Crystal record: SrAg2GaGe (I4mm)

The starting structure is a calculated one from the Open Quantum Materials Database.

The geometry is from r2SCAN (our DFT code, 500 eV cutoff) under symmetry constraints. Values from the hybrid HSE06 (our DFT code) follow a separate relaxation.

Computing times, on virtual CPUs of a shared AMD EPYC server
Method | k-points | One run
r2SCAN (our DFT code) | 8×8×8 | 46 s on 1 CPU
r2SCAN+D3(BJ)-ATM (our DFT code) | 8×8×8 | 41 s on 1 CPU
r2SCAN-L (VASP) | 8×8×8 | not given
HSE06 (our DFT code) | 7×7×7 | 88 s on 4 CPUs
HISS (our DFT code) | 7×7×7 | 81 s on 4 CPUs
One run is the wall time to compute the 5-atom cell from scratch, at fixed geometry with those k-points, plus any analysis of its bands, orbitals and charges, which differs between methods.

The plasma energy is the unscreened one, from the bands' slopes on the Fermi surface, which was sampled on a fine grid of its own, and not on the k-mesh. It is not the plasmon's energy, which is shifted by transitions between bands. Among metals that have been measured, Drude fits to optical data mostly come within 10% of such values for simple and noble metals. They are up to about 40% lower for transition metals and their compounds, and lower still for strongly correlated ones. The mean over directions is a root mean square. The resistivity is only the part that phonons cause in a perfect, ordered crystal, by the Boltzmann equation with harmonic phonons and no thermal expansion. In tests, half of 74 compounds measured 1.1 to 2 times r2SCAN's value, or 1.2 to 2.1 times PBEsol's, in part from their defects. A quarter measured more, carbides often several times as much, and a few about a third less than was computed. The mean over directions is the inverse of the mean conductivity, and is near a polycrystal's value. HSE06 tends to make a metal's bands too wide and its moments too large, so a GGA is often nearer to measurement.

The crystal is tetragonal (I4mm). Its primitive cell in JSON:
{"lattice_angstrom": [[0.0, -4.5329, 0.0], [-4.5329, 0.0, 0.0], [2.2664, -2.2664, -5.2582]], "species": ["Ga", "Ge", "Sr", "Ag", "Ag"], "fractional": [[0.3793, 0.6207, 0.2413], [0.615, 0.385, 0.77], [0.0001, 0.9999, 0.9998], [0.7473, 0.7527, 0.5054], [0.2473, 0.2527, 0.5054]]}

At 0 K, r2SCAN finds no imaginary vibration in a supercell of 135 atoms.

Method | Formation energy (eV/atom) | Volume per atom (Å³) | Resistivity from phonons at 300 K (mean over directions), in μΩ cm | Drude plasma energy (mean over directions), in eV
r2SCAN | −0.358 | 21.61 | 16.6 | 5.51
HSE06 | −0.324 | 21.98 | n/a | n/a

It has no band gap in r2SCAN. It has none in HSE06 or HISS either.